Trigonal Mn2Pt5Co from first principles

This crystal was derived from Mn2Fe5Co (P3m1; itself made from MnFe3 by substitution) by replacing Fe by Pt.

Method
VASP relaxed the cell in r2SCAN, with PBE PAW potentials (Mn_pv, Co, Pt), a 500 eV cutoff, Gaussian smearing of 0.1 eV. A copy was also relaxed with PBEsol (VASP) and the machine-learned potential SevenNet-l3i5.

Computing times, on virtual CPUs of a shared Intel Xeon server
Method | k-points | One run
r2SCAN (VASP) | 17×17×3 | not given
r2SCAN (GPAW) | 17×17×3 | 24 min on 8 CPUs
PBEsol (VASP) | 17×17×3 | not given
MVS (VASP) | 17×17×3 | not given
SevenNet-l3i5 | n/a | under 1 s on 1 CPU
PBEsol+DMFT (w2dynamics) | 16×16×2 | not given
One run is the wall time to compute the 8-atom cell from scratch, at fixed geometry with those k-points, plus any analysis of its bands, orbitals and charges, which differs between methods. DMFT's k-points and times are for primitive cells, which can have fewer atoms, and one run covers its bands and all the iterations of its loop.

r2SCAN tends to overstate a metal's moments. The formation energy's elemental references include antiferromagnetic fcc Mn. The spins were started parallel, and another order may lie lower.

Structure
data_Mn2Pt5Co
_symmetry_space_group_name_H-M 'P3m1'
_symmetry_Int_Tables_number 156
_cell_length_a 2.771
_cell_length_b 2.771
_cell_length_c 17.761
_cell_angle_alpha 90
_cell_angle_beta 90
_cell_angle_gamma 120
loop_
_atom_site_label
_atom_site_fract_x
_atom_site_fract_y
_atom_site_fract_z
Mn1 0.6667 0.3333 0.9903
Mn2 0.6667 0.3333 0.503
Pt1 0.6667 0.3333 0.2478
Pt2 0.3333 0.6667 0.1114
Pt3 0.3333 0.6667 0.384
Pt4 0.6667 0.3333 0.7611
Pt5 0.3333 0.6667 0.6232
Co1 0.3333 0.6667 0.8793

Properties
Property | Method and value
Formation energy (eV/atom) | r2SCAN gives −0.227, PBEsol gives −0.005, SevenNet-l3i5 gives −0.021
Spin moment per atom (μB) | r2SCAN gives 1.38, PBEsol gives 1.18
Volume per atom (Å³) | r2SCAN gives 14.77, PBEsol gives 14.13, SevenNet-l3i5 gives 14.20
Bulk modulus (GPa) | SevenNet-l3i5 gives 113

It has no band gap in r2SCAN, and the states at the Fermi level are mainly Pt d. Dynamical mean-field theory (PBEsol+DMFT in w2dynamics; U = 7.3 eV and J = 0.88 eV on Co d; U = 6 eV and J = 0.76 eV on Mn d) describes the paramagnet at 600 K. Such results depend on U and J. The paramagnet is a metal whose carriers scatter off the localised d electrons of Mn, so no mass enhancement is given. It has unscreened d moments of up to 3.9 μB.

Stability
At 0 K, SevenNet-l3i5 finds no imaginary vibration at the zone centre.